Relaxed structures: Zn2SnGeO6

Biaxial strain was applied to Zn2SnGeO6 in the (0001) plane. Positive strain is tensile. The atoms and the rest of the lattice relaxed, so that the only stress is the imposed one.

Zn2SnGeO6 (R3), -1.6% biaxial strain in the (0001) plane, relaxed in PBEsol (VASP):
{"group": "R3", "cell": {"a": 5.078, "c": 13.785}, "sites": [["Ge", "3a", 0, 0, 0.5014], ["O", "9b", 0.0023, 0.6318, 0.7651], ["O", "9b", 0.0142, 0.2977, 0.5923], ["Sn", "3a", 0, 0, 0.9983], ["Zn", "3a", 0, 0, 0.2141], ["Zn", "3a", 0, 0, 0.7192]]}

Zn2SnGeO6 (R3), -0.8% biaxial strain in the (0001) plane, relaxed in PBEsol (VASP):
{"group": "R3", "cell": {"a": 5.119, "c": 13.683}, "sites": [["Ge", "3a", 0, 0, 0.4991], ["O", "9b", 0.0371, 0.7016, 0.5685], ["O", "9b", 0.0502, 0.3692, 0.0745], ["Sn", "3a", 0, 0, 0.0021], ["Zn", "3a", 0, 0, 0.2801], ["Zn", "3a", 0, 0, 0.7846]]}

Zn2SnGeO6 (R3), +0.8% biaxial strain in the (0001) plane, relaxed in PBEsol (VASP):
{"group": "R3", "cell": {"a": 5.202, "c": 13.486}, "sites": [["Ge", "3a", 0, 0, 0.5], ["O", "9b", 0.0016, 0.6316, 0.7642], ["O", "9b", 0.0146, 0.2973, 0.5921], ["Sn", "3a", 0, 0, 0.9973], ["Zn", "3a", 0, 0, 0.2181], ["Zn", "3a", 0, 0, 0.7209]]}

Zn2SnGeO6 (R3), +1.6% biaxial strain in the (0001) plane, relaxed in PBEsol (VASP):
{"group": "R3", "cell": {"a": 5.243, "c": 13.392}, "sites": [["Ge", "3a", 0, 0, 0.4996], ["O", "9b", 0.0012, 0.6315, 0.7639], ["O", "9b", 0.0147, 0.2973, 0.592], ["Sn", "3a", 0, 0, 0.9971], ["Zn", "3a", 0, 0, 0.2194], ["Zn", "3a", 0, 0, 0.7213]]}

Zn2SnGeO6 (R3), +1.6% biaxial strain in the (0001) plane, other dimensions held, relaxed in PBEsol (VASP):
{"group": "R3", "cell": {"a": 5.243, "c": 13.583}, "sites": [["Ge", "3a", 0, 0, 0.5001], ["O", "9b", 0.0016, 0.6315, 0.7643], ["O", "9b", 0.0149, 0.2975, 0.5921], ["Sn", "3a", 0, 0, 0.9974], ["Zn", "3a", 0, 0, 0.2179], ["Zn", "3a", 0, 0, 0.7205]]}
